Relaxed structures: SnPtSe4

In a sheet of SnPtSe4, every Sn atom was replaced by Zr or Pb. Each began in the structure of SnPtSe4, and the atoms and the in-plane lattice relaxed within its symmetry.

A sheet of ZrPtSe4, unstable to distortion according to a learned potential, relaxed in PBE (GPAW):
6
Lattice="6.1955 0 0 0 3.7725 0 0 0 16.037" pbc="T T F"
Se 2.025 0 6.411
Se 5.342 1.886 6.516
Pt 0 0 8.018
Zr 3.098 1.886 8.018
Se 0.853 1.886 9.521
Se 4.17 0 9.626

A sheet of PbPtSe4, relaxed in PBE (GPAW):
6
Lattice="6.7603 0 0 0 3.8613 0 0 0 16.0685" pbc="T T F"
Se 2.008 0 6.486
Se 5.849 1.931 6.643
Pt 0 0 8.034
Pb 3.38 1.931 8.034
Se 0.912 1.931 9.425
Se 4.752 0 9.582

A sheet of PbPtSe4, held on the lattice of SnPtSe4, relaxed in PBE (GPAW):
6
Lattice="6.581 0 0 0 3.8092 0 0 0 15.9488" pbc="T T F"
Se 1.971 0 6.387
Se 5.693 1.905 6.555
Pt 0 0 7.974
Pb 3.29 1.905 7.974
Se 0.888 1.905 9.394
Se 4.61 0 9.562
